Trigonal KAu3NI from first principles

This crystal was derived from CsAu3NI (P3m1; itself made from CsCu3S2 by substitution) by replacing Cs by K.

Method
VASP relaxed the cell in PBEsol, with PBE PAW potentials (N, K_sv, I, Au), a 520 eV cutoff, Gaussian smearing of 0.1 eV. A copy was also relaxed with the machine-learned potential PET-OMAD-S.

Computing times, on virtual CPUs of a shared server
Method | k-points | One run
PBEsol (VASP) | 8×8×6 | 3 min on 1 CPU
PET-OMAD-S | n/a | under 1 s on 1 CPU
One run is the wall time to compute the 6-atom cell from scratch, at fixed geometry with those k-points, plus any analysis of its bands, orbitals and charges, which differs between methods.

A machine-learned potential finds that this structure, once disturbed, distorts and gains at least 41 meV per atom. The density of states is a broadened average over interpolated bands, and can be 20% or more from the value at the Fermi level itself. The orbitals' densities at the program's own Fermi level add up to more than the PBEsol density of states. Two such values in three are over 10% too low, and some by half. The formation energy's elemental references include the I2 molecule.

Properties
Property | Method and value
Formation energy (eV/atom) | PBEsol gives 0.122, PET-OMAD-S gives 0.141
Volume per atom (Å³) | PBEsol gives 26.85, PET-OMAD-S gives 27.44
Bulk modulus (GPa) | PET-OMAD-S gives 23
Density of states at E_F (states/eV per atom) | PBEsol gives 0.06

It has no band gap in PBEsol, and the states at the Fermi level are mainly Au d and N p.

Stability
At 0 K, PET-OMAD-S finds no imaginary vibration in a supercell of 48 atoms. In PBEsol it is unstable against its elements.

Structure
data_KAu3NI
_symmetry_space_group_name_H-M 'P3m1'
_symmetry_Int_Tables_number 156
_cell_length_a 5.666
_cell_length_b 5.666
_cell_length_c 5.795
_cell_angle_alpha 90
_cell_angle_beta 90
_cell_angle_gamma 120
loop_
_atom_site_label
_atom_site_fract_x
_atom_site_fract_y
_atom_site_fract_z
N1 0.3333 0.6667 0.742
I1 0 0 0.3398
K1 0.6667 0.3333 0.5798
Au1 0.1643 0.3287 0.9462